Computed properties of SnGeSSe3 (P3m1)

The starting structure is that of SnSe2 (P-3m1), with 1/2 of the Sn replaced by Ge and 1/4 of the Se replaced by S in one ordered arrangement.

Method
Structure relaxed by r2SCAN+D3(BJ) in the program VASP. Also run on that structure: G0W0@PBE (VASP). Relaxed separately: PBE+D3(BJ) (VASP).

Computing times, on virtual CPUs of a shared server
Method | k-points | One run
r2SCAN+D3(BJ) (VASP) | 8×8×2 | not given
r2SCAN+D3(BJ) (GPAW) | 8×8×2 | 73 s on 2 CPUs
PBE+D3(BJ) (VASP) | 8×8×2 | not given
GLLB-SC (GPAW) | 8×8×2 | 36 s on 2 CPUs
HSE06@PBE (GPAW) | 5×5×1 | 26 s on 2 CPUs
G0W0@PBE (VASP) | 4×4×1 | not given
One run is the wall time to compute the 6-atom cell from scratch, at fixed geometry with those k-points, plus any analysis of its bands, orbitals and charges, which differs between methods.

The G0W0@PBE k-mesh misses a band edge, which was reached by a step of 0.19 eV along the r2SCAN+D3(BJ) bands. The formation energy's elemental references include the S8 molecule.

Structure
data_SnGeSSe3
_symmetry_space_group_name_H-M 'P3m1'
_symmetry_Int_Tables_number 156
_cell_length_a 3.669
_cell_length_b 3.669
_cell_length_c 12.225
_cell_angle_alpha 90
_cell_angle_beta 90
_cell_angle_gamma 120
loop_
_atom_site_label
_atom_site_fract_x
_atom_site_fract_y
_atom_site_fract_z
S1 0.3333 0.6667 0.6276
Ge1 0 0 0.9964
Se1 0.6667 0.3333 0.3751
Se2 0.3333 0.6667 0.1169
Se3 0.6667 0.3333 0.8764
Sn1 0 0 0.5075

Properties
Property | Method and value
Band gap (eV) | r2SCAN+D3(BJ) gives 0.35, G0W0@PBE gives 0.62, PBE+D3(BJ) gives 0.08
Formation energy (eV/atom) | r2SCAN+D3(BJ) gives −0.324, PBE+D3(BJ) gives −0.282
Volume per atom (Å³) | r2SCAN+D3(BJ) gives 23.75, PBE+D3(BJ) gives 23.17
Bulk modulus (GPa) | PBE+D3(BJ) gives 37

In r2SCAN+D3(BJ) the gap is indirect; the valence edge is mainly Se p; the conduction edge is mainly Se p and Ge s.

Stability
At 0 K, the machine-learned potential PET-OMat-S+D3(BJ) finds no imaginary vibration in a supercell of 24 atoms.